Relaxed structures: GeBiSbTe4

In a sheet of GeBiSbTe4, every Bi atom was replaced by Ga or In. Each began in the structure of GeBiSbTe4, and the atoms and the in-plane lattice relaxed within its symmetry.

A sheet of GeGaSbTe4, unstable to distortion according to a learned potential, relaxed in PBE (VASP):
7
Lattice="4.178 0 0 -2.089 3.6183 0 0 0 23.6841" pbc="T T F"
Te 0 0 6.682
Ga 0 2.412 8.029
Te 2.089 1.206 9.958
Sb 0 0 11.956
Te 0 2.412 13.774
Ge 2.089 1.206 16.008
Te 0 0 17.459

A sheet of GeInSbTe4, relaxed in PBE (VASP):
7
Lattice="4.2761 0 0 -2.1381 3.7032 0 0 0 23.9213" pbc="T T F"
Te 0 0 6.657
In 0 2.469 8.161
Te 2.138 1.234 10.172
Sb 0 0 12.165
Te 0 2.469 13.91
Ge 2.138 1.234 16.123
Te 0 0 17.53

A sheet of GeInSbTe4, held on the lattice of GeBiSbTe4, relaxed in PBE (VASP):
7
Lattice="4.3067 0 0 -2.1533 3.7297 0 0 0 24.0879" pbc="T T F"
Te 0 0 6.799
In 0 2.486 8.288
Te 2.153 1.243 10.293
Sb 0 0 12.269
Te 0 2.486 13.999
Ge 2.153 1.243 16.192
Te 0 0 17.587
